Relaxed structures: KNaMg2P2

One point defect at a time was put into KNaMg2P2: Mg vacancy; Na-on-Mg antisite; Mg interstitial. The perfect cell has 24 atoms. Its lattice was held, and the atoms relaxed.

KNaMg2P2 (P4mm), relaxed in r2SCAN:
{"group": "P4mm", "cell": {"a": 4.382, "c": 7.283}, "sites": [["K", "1b", 0.5, 0.5, 0.0002], ["Mg", "2c", 0, 0.5, 0.3693], ["Na", "1a", 0, 0, 0.7229], ["P", "1a", 0, 0, 0.1737], ["P", "1b", 0.5, 0.5, 0.5641]]}

A neutral Mg vacancy in KNaMg2P2 (P4mm), 24-atom cell, spin-polarized, relaxed in r2SCAN:
{"group": "Imm2", "cell": {"a": 8.763, "b": 8.763, "c": 14.566}, "sites": [["K", "4d", 0, 0.2546, 0.9989], ["K", "4d", 0, 0.2596, 0.4965], ["Mg", "2a", 0, 0, 0.3177], ["Mg", "2a", 0, 0, 0.8099], ["Mg", "2b", 0, 0.5, 0.8134], ["Mg", "8e", 0.2466, 0.2542, 0.3155], ["Na", "4c", 0.2333, 0.5, 0.1447], ["Na", "4c", 0.2434, 0, 0.1391], ["P", "4c", 0.2361, 0, 0.9157], ["P", "4c", 0.2495, 0.5, 0.9131], ["P", "4d", 0, 0.2429, 0.2167], ["P", "4d", 0, 0.2511, 0.7167]]}

A neutral Mg vacancy in KNaMg2P2 (P4mm), 24-atom cell, spin-polarized, relaxed in PBEsol (doubtful):
{"group": "Imm2", "cell": {"a": 8.721, "b": 8.721, "c": 14.492}, "sites": [["K", "4d", 0, 0.2549, 0.9991], ["K", "4d", 0, 0.2594, 0.496], ["Mg", "2a", 0, 0, 0.3193], ["Mg", "2a", 0, 0, 0.8097], ["Mg", "2b", 0, 0.5, 0.8137], ["Mg", "8e", 0.2469, 0.2544, 0.3154], ["Na", "4c", 0.2378, 0.5, 0.143], ["Na", "4c", 0.2435, 0, 0.1388], ["P", "4c", 0.2368, 0, 0.9168], ["P", "4c", 0.2493, 0.5, 0.9149], ["P", "4d", 0, 0.2442, 0.2167], ["P", "4d", 0, 0.251, 0.7153]]}

A neutral Na-on-Mg antisite in KNaMg2P2 (P4mm), 24-atom cell, spin-polarized, relaxed in r2SCAN:
{"group": "Imm2", "cell": {"a": 8.763, "b": 8.763, "c": 14.566}, "sites": [["K", "4d", 0, 0.2424, 0.4997], ["K", "4d", 0, 0.245, 0], ["Mg", "2a", 0, 0, 0.8137], ["Mg", "2b", 0, 0.5, 0.3206], ["Mg", "2b", 0, 0.5, 0.8143], ["Mg", "8e", 0.2499, 0.2498, 0.8156], ["Na", "2a", 0, 0, 0.3126], ["Na", "4c", 0.2357, 0.5, 0.1373], ["Na", "4c", 0.2434, 0.5, 0.6365], ["P", "4c", 0.2381, 0.5, 0.9172], ["P", "4c", 0.249, 0, 0.9149], ["P", "4d", 0, 0.2505, 0.7175], ["P", "4d", 0, 0.2649, 0.2155]]}

A neutral Na-on-Mg antisite in KNaMg2P2 (P4mm), 24-atom cell, spin-polarized, relaxed in PBEsol:
{"group": "Imm2", "cell": {"a": 8.721, "b": 8.721, "c": 14.492}, "sites": [["K", "4d", 0, 0.2427, 0.4996], ["K", "4d", 0, 0.2458, 0.9995], ["Mg", "2a", 0, 0, 0.8139], ["Mg", "2b", 0, 0.5, 0.3205], ["Mg", "2b", 0, 0.5, 0.8146], ["Mg", "8e", 0.2498, 0.2499, 0.3157], ["Na", "2a", 0, 0, 0.3127], ["Na", "4c", 0.2362, 0.5, 0.1371], ["Na", "4c", 0.2448, 0.5, 0.6363], ["P", "4c", 0.2384, 0.5, 0.9187], ["P", "4c", 0.249, 0, 0.9166], ["P", "4d", 0, 0.2505, 0.7164], ["P", "4d", 0, 0.2647, 0.2143]]}

A neutral Mg interstitial in KNaMg2P2 (P4mm), 24-atom cell, relaxed in r2SCAN:
25
Lattice="0 8.7632 0 -8.7632 0 0 4.3816 4.3816 7.2829" pbc="T T T"
Na -0.623 2.215 1.338
Na -2.299 6.597 1.988
Na -6.471 2.215 2.104
Na -6.688 6.597 2.139
Mg -3.213 2.215 2.23
P -0.031 4.462 3.14
P -0.031 8.732 3.14
P -4.586 4.387 3.197
P -4.586 8.806 3.197
Mg -2.292 4.352 4.449
Mg -2.292 8.842 4.449
Mg -0.164 10.979 4.481
Mg 2.044 4.443 4.641
Mg -4.535 6.597 4.623
Mg -0.092 6.597 4.603
Mg 2.044 8.751 4.641
Mg -4.567 10.979 4.712
P -2.338 6.597 5.964
P -2.298 10.979 5.981
P 2.012 10.979 6.036
P 2.087 6.597 6.058
K 4.328 8.99 7.213
K 4.328 12.967 7.213
K -0.154 8.832 7.256
K -0.154 13.125 7.256

A neutral Mg interstitial in KNaMg2P2 (P4mm), 24-atom cell, relaxed in PBEsol:
25
Lattice="0 8.721 0 -8.721 0 0 4.3605 4.3605 7.2459" pbc="T T T"
Na -0.41 2.205 1.266
Na -6.31 2.205 2.028
Na -2.353 6.565 2.029
Mg -3.035 2.205 2.145
Na -6.659 6.565 2.125
P -0.077 4.463 3.116
P -0.077 8.667 3.116
P -4.551 4.4 3.159
P -4.551 8.73 3.159
Mg -0.18 10.926 4.429
Mg -2.305 4.353 4.472
Mg -2.305 8.777 4.472
Mg 2.02 4.43 4.601
Mg -4.543 6.565 4.646
Mg -0.114 6.565 4.621
Mg 2.02 8.701 4.601
Mg -4.536 10.926 4.615
P -2.357 6.565 6.03
P -2.301 10.926 5.963
P 1.989 10.926 5.975
P 2.044 6.565 6.123
K -0.162 8.826 7.215
K 4.247 9.022 7.18
K 4.247 12.829 7.18
K -0.162 13.025 7.215
